Relaxed structures: HfWO4

In HfWO4, every W atom was replaced by Nb, Mo or Sn. Each began in the structure of HfWO4, and the atoms and the lattice relaxed within its symmetry.

HfWO4 (P21), relaxed in r2SCAN (VASP):
{"group": "P2_1", "cell": {"a": 5.02, "b": 4.893, "c": 5.426, "beta": 102.88}, "sites": [["Hf", "2a", 0.2693, 0.4518, 0.4464], ["O", "2a", 0.0445, 0.3047, 0.1128], ["O", "2a", 0.0705, 0.1894, 0.6273], ["O", "2a", 0.4242, 0.7495, 0.2321], ["O", "2a", 0.4332, 0.7492, 0.7298], ["W", "2a", 0.3032, 0.0554, 0.9589]]}

HfWO4 (P21), relaxed in LDA (SIESTA):
{"group": "P2_1", "cell": {"a": 4.992, "b": 4.964, "c": 5.217, "beta": 102.38}, "sites": [["Hf", "2a", 0.2798, 0.4505, 0.4522], ["O", "2a", 0.0503, 0.324, 0.0926], ["O", "2a", 0.0665, 0.1772, 0.6123], ["O", "2a", 0.4338, 0.7484, 0.7396], ["O", "2a", 0.4343, 0.749, 0.2304], ["W", "2a", 0.2838, 0.0509, 0.9587]]}

HfNbO4 (P21), relaxed in r2SCAN (VASP):
{"group": "P2_1", "cell": {"a": 5.057, "b": 5.084, "c": 5.298, "beta": 101.36}, "sites": [["Hf", "2a", 0.2793, 0.4563, 0.4558], ["Nb", "2a", 0.2799, 0.0493, 0.9567], ["O", "2a", 0.0571, 0.327, 0.0953], ["O", "2a", 0.0733, 0.1673, 0.6035], ["O", "2a", 0.4341, 0.7558, 0.2334], ["O", "2a", 0.4455, 0.7442, 0.7311]]}

HfNbO4 (P21), relaxed in LDA (SIESTA):
{"group": "P2_1", "cell": {"a": 5.002, "b": 5.042, "c": 5.239, "beta": 101.58}, "sites": [["Hf", "2a", 0.2806, 0.4542, 0.4562], ["Nb", "2a", 0.2823, 0.0507, 0.9574], ["O", "2a", 0.0575, 0.3284, 0.0933], ["O", "2a", 0.0724, 0.1663, 0.6017], ["O", "2a", 0.433, 0.7547, 0.2326], ["O", "2a", 0.4411, 0.7458, 0.7331]]}

HfMoO4 (P21), relaxed in PBE (VASP):
{"group": "P2_1", "cell": {"a": 5.07, "b": 5.078, "c": 5.28, "beta": 101.59}, "sites": [["Hf", "2a", 0.2786, 0.4551, 0.452], ["Mo", "2a", 0.2779, 0.0484, 0.9566], ["O", "2a", 0.0498, 0.3225, 0.0934], ["O", "2a", 0.0675, 0.1755, 0.6085], ["O", "2a", 0.439, 0.7545, 0.2333], ["O", "2a", 0.4463, 0.7441, 0.7397]]}

HfMoO4 (P21), relaxed in LDA (SIESTA):
{"group": "P2_1", "cell": {"a": 4.98, "b": 5.003, "c": 5.176, "beta": 101.63}, "sites": [["Hf", "2a", 0.2814, 0.4539, 0.4532], ["Mo", "2a", 0.2782, 0.0487, 0.9564], ["O", "2a", 0.0523, 0.3259, 0.0899], ["O", "2a", 0.068, 0.1725, 0.6054], ["O", "2a", 0.4367, 0.7541, 0.2323], ["O", "2a", 0.4417, 0.7448, 0.7412]]}

HfSnO4 (P21212), relaxed in PBE (VASP):
{"group": "P2_12_12", "cell": {"a": 4.892, "b": 5.246, "c": 5.791}, "sites": [["Hf", "2b", 0, 0.5, 0.431], ["O", "4c", 0.2225, 0.8265, 0.3565], ["O", "4c", 0.2304, 0.3277, 0.1476], ["Sn", "2a", 0, 0, 0.0756]]}
